TaHf5CN5 (P3m1)

TaHf5CN5 was built from TaNb5CN5 (P3m1; itself made from NbN by substitution) by replacing Nb by Hf.

How was it computed?
We optimised the atoms and lattice with plane-wave r2SCAN, keeping the symmetry. For comparison we relaxed it with the machine-learned potential PET-OMAD-S.

Computing times, on virtual CPUs of a shared Intel Xeon (Granite Rapids) server
Method | k-points | One run
r2SCAN | 11×11×2 | 3.8 min on 1 CPU
PET-OMAD-S | n/a | under 1 s on 1 CPU
One run is the wall time to compute the 12-atom cell from scratch, at fixed geometry with those k-points, plus any analysis of its bands, orbitals and charges, which differs between methods.

The formation energy's elemental references include diamond-cubic C. The density of states is a broadened average over interpolated bands, and can be 20% or more from the value at the Fermi level itself.

What does the calculation predict?
Property | r2SCAN | PET-OMAD-S
Formation energy (eV/atom) | −1.635 | −1.673
Volume per atom (Å³) | 11.57 | 11.36
Bulk modulus (GPa) | n/a | 261
Density of states within 0.4 eV of E_F (states/eV per atom) | 0.26 | n/a

It has no band gap in r2SCAN, and the states at the Fermi level are mainly Hf d.

What is known of its stability?
At 0 K, PET-OMAD-S finds it unstable, with imaginary vibration in a supercell of 48 atoms (down to 155i cm⁻¹).

Where are the atoms?
The crystal is trigonal (P3m1). Its primitive cell in POSCAR format:
TaHf5CN5
1.0
3.2078 0 0
-1.6039 2.778 0
0 0 15.5845
C N Hf Ta
1 5 5 1
Direct
0.6667 0.3333 0.3322
0 0 0.9964
0.3333 0.6667 0.1594
0 0 0.5048
0.3333 0.6667 0.6709
0.6667 0.3333 0.8362
0.6667 0.3333 0.076
0 0 0.2497
0.3333 0.6667 0.4157
0.6667 0.3333 0.5873
0 0 0.7541
0.3333 0.6667 0.9173